Relaxed structures: YInAl2O6

In YInAl2O6, every Al atom was replaced by Sc, Fe or Ga. Each began in the structure of YInAl2O6, and the atoms and the lattice relaxed within its symmetry.

YInGa2O6 (R32), held on the lattice of YInAl2O6, relaxed in PBEsol (VASP):
{"group": "R32", "cell": {"a": 5.222, "c": 12.722}, "sites": [["Ga", "6c", 0, 0, 0.2484], ["In", "3a", 0, 0, 0], ["O", "9d", 0, 0.3931, 0], ["O", "9e", 0, 0.5927, 0.5], ["Y", "3b", 0, 0, 0.5]]}
